Relaxed structures: Ti2Co6B

In Ti2Co6B, one Co atom in 24 was replaced by Ru, Pd or Pt. All runs used one cell of 36 atoms, in which the atoms and the lattice relaxed.

Ru substituting for Co in Ti2Co6B (Fm-3m), 1 in 24, spin-polarized, relaxed in r2SCAN (doubtful):
{"group": "P4mm", "cell": {"a": 7.306, "c": 7.359}, "sites": [["B", "1a", 0, 0, 0.9992], ["B", "1b", 0.5, 0.5, 0.0113], ["B", "2c", 0, 0.5, 0.5002], ["Co", "1a", 0, 0, 0.2604], ["Co", "1a", 0, 0, 0.7383], ["Co", "1b", 0.5, 0.5, 0.2657], ["Co", "2c", 0, 0.5, 0.2388], ["Co", "2c", 0, 0.5, 0.7615], ["Co", "4e", 0, 0.2377, 0.4993], ["Co", "4e", 0, 0.2616, 0.0007], ["Co", "4f", 0.2362, 0.5, 0.003], ["Co", "4f", 0.259, 0.5, 0.4937], ["Ru", "1b", 0.5, 0.5, 0.7385], ["Ti", "4d", 0.2485, 0.2485, 0.7499], ["Ti", "4d", 0.2492, 0.2492, 0.2498]]}

Ru substituting for Co in Ti2Co6B (Fm-3m), 1 in 24, spin-polarized, relaxed in PBEsol:
{"group": "P4mm", "cell": {"a": 7.246, "c": 7.294}, "sites": [["B", "1a", 0, 0, 0.9987], ["B", "1b", 0.5, 0.5, 0.0149], ["B", "2c", 0, 0.5, 0.4996], ["Co", "1a", 0, 0, 0.2604], ["Co", "1a", 0, 0, 0.7371], ["Co", "1b", 0.5, 0.5, 0.2692], ["Co", "2c", 0, 0.5, 0.2381], ["Co", "2c", 0, 0.5, 0.761], ["Co", "4e", 0, 0.2377, 0.4983], ["Co", "4e", 0, 0.2624, 0.0003], ["Co", "4f", 0.2364, 0.5, 0.0018], ["Co", "4f", 0.2599, 0.5, 0.4958], ["Ru", "1b", 0.5, 0.5, 0.7403], ["Ti", "4d", 0.2477, 0.2477, 0.75], ["Ti", "4d", 0.2495, 0.2495, 0.2493]]}

Pd substituting for Co in Ti2Co6B (Fm-3m), 1 in 24, spin-polarized, relaxed in r2SCAN (doubtful):
{"group": "P4mm", "cell": {"a": 7.315, "c": 7.34}, "sites": [["B", "1a", 0, 0, 0.0016], ["B", "1b", 0.5, 0.5, 0.016], ["B", "2c", 0, 0.5, 0.4999], ["Co", "1a", 0, 0, 0.2615], ["Co", "1a", 0, 0, 0.7398], ["Co", "1b", 0.5, 0.5, 0.2671], ["Co", "2c", 0, 0.5, 0.2384], ["Co", "2c", 0, 0.5, 0.7611], ["Co", "4e", 0, 0.2382, 0.4993], ["Co", "4e", 0, 0.2612, 0.0001], ["Co", "4f", 0.2371, 0.5, 0.0014], ["Co", "4f", 0.2588, 0.5, 0.4944], ["Pd", "1b", 0.5, 0.5, 0.7391], ["Ti", "4d", 0.2425, 0.2425, 0.75], ["Ti", "4d", 0.2497, 0.2497, 0.2487]]}

Pd substituting for Co in Ti2Co6B (Fm-3m), 1 in 24, spin-polarized, relaxed in PBEsol:
{"group": "P4mm", "cell": {"a": 7.273, "c": 7.287}, "sites": [["B", "1a", 0, 0, 0.0011], ["B", "1b", 0.5, 0.5, 0.0159], ["B", "2c", 0, 0.5, 0.5002], ["Co", "1a", 0, 0, 0.2617], ["Co", "1a", 0, 0, 0.7388], ["Co", "1b", 0.5, 0.5, 0.2684], ["Co", "2c", 0, 0.5, 0.2378], ["Co", "2c", 0, 0.5, 0.762], ["Co", "4e", 0, 0.238, 0.4991], ["Co", "4e", 0, 0.2618, 0.0002], ["Co", "4f", 0.2368, 0.5, 0.0015], ["Co", "4f", 0.2586, 0.5, 0.4945], ["Pd", "1b", 0.5, 0.5, 0.7387], ["Ti", "4d", 0.2431, 0.2431, 0.7492], ["Ti", "4d", 0.25, 0.25, 0.2494]]}

Pt substituting for Co in Ti2Co6B (Fm-3m), 1 in 24, spin-polarized, relaxed in r2SCAN (doubtful):
{"group": "P4mm", "cell": {"a": 7.319, "c": 7.343}, "sites": [["B", "1a", 0, 0, 0.0011], ["B", "1b", 0.5, 0.5, 0.0175], ["B", "2c", 0, 0.5, 0.4994], ["Co", "1a", 0, 0, 0.2611], ["Co", "1a", 0, 0, 0.7395], ["Co", "1b", 0.5, 0.5, 0.2677], ["Co", "2c", 0, 0.5, 0.2383], ["Co", "2c", 0, 0.5, 0.7608], ["Co", "4e", 0, 0.2382, 0.4991], ["Co", "4e", 0, 0.2612, 0.0003], ["Co", "4f", 0.2367, 0.5, 0.0012], ["Co", "4f", 0.2585, 0.5, 0.4945], ["Pt", "1b", 0.5, 0.5, 0.7394], ["Ti", "4d", 0.2423, 0.2423, 0.75], ["Ti", "4d", 0.2497, 0.2497, 0.2491]]}

Pt substituting for Co in Ti2Co6B (Fm-3m), 1 in 24, spin-polarized, relaxed in PBEsol:
{"group": "P4mm", "cell": {"a": 7.277, "c": 7.291}, "sites": [["B", "1a", 0, 0, 0.0006], ["B", "1b", 0.5, 0.5, 0.0181], ["B", "2c", 0, 0.5, 0.4999], ["Co", "1a", 0, 0, 0.2613], ["Co", "1a", 0, 0, 0.7384], ["Co", "1b", 0.5, 0.5, 0.2693], ["Co", "2c", 0, 0.5, 0.2377], ["Co", "2c", 0, 0.5, 0.7616], ["Co", "4e", 0, 0.238, 0.4987], ["Co", "4e", 0, 0.2617, 0.0003], ["Co", "4f", 0.2365, 0.5, 0.0012], ["Co", "4f", 0.2584, 0.5, 0.4947], ["Pt", "1b", 0.5, 0.5, 0.7393], ["Ti", "4d", 0.2426, 0.2426, 0.7493], ["Ti", "4d", 0.2499, 0.2499, 0.2494]]}
